Computed properties of Zn3CTe (Pmmm)

This crystal was derived from Zn3CSe (Cmme; itself made from Zn3P2 by substitution) by replacing Se by Te.

Method
LDA: plane-wave DFT (VASP), gave the structure
MACE-MPA-0: machine-learned potential, relaxed for itself

Computing times, on virtual CPUs of a shared server
Method | k-points | One run
LDA (VASP) | 10×9×6 | 2.4 min on 1 CPU
rSCAN (VASP) | 10×9×6 | 8.7 min on 2 CPUs
MACE-MPA-0 | n/a | under 1 s on 1 CPU
One run is the wall time to compute the 5-atom cell from scratch, at fixed geometry with those k-points, plus any analysis of its bands, orbitals and charges, which differs between methods.

A machine-learned potential finds that this structure, once disturbed, distorts and gains at least 102 meV per atom. The density of states is a broadened average over interpolated bands, and can be 20% or more from the value at the Fermi level itself. The formation energy's elemental references include diamond-cubic C.

Properties
Method | Formation energy (eV/atom) | Volume per atom (Å³) | Bulk modulus (GPa) | Density of states at E_F (states/eV per atom)
LDA | 0.384 | 16.66 | n/a | 0.22
MACE-MPA-0 | 0.354 | 18.67 | 58 | n/a

It has no band gap in LDA, and the states at the Fermi level are mainly Te p, Zn p and Zn s.

Stability
At 0 K, MACE-MPA-0 finds it unstable, with imaginary vibration in a supercell of 80 atoms (down to 40i cm⁻¹). In LDA it is unstable against its elements.

Structure
The crystal is orthorhombic (Pmmm). Its primitive cell in extended XYZ format, in Å:
5
Lattice="3.367 0 0 0 3.8382 0 0 0 6.4477" pbc="T T T"
C 0 0 0
Zn 0 1.919 0
Zn 1.684 0 1.315
Zn 1.684 0 5.133
Te 1.684 1.919 3.224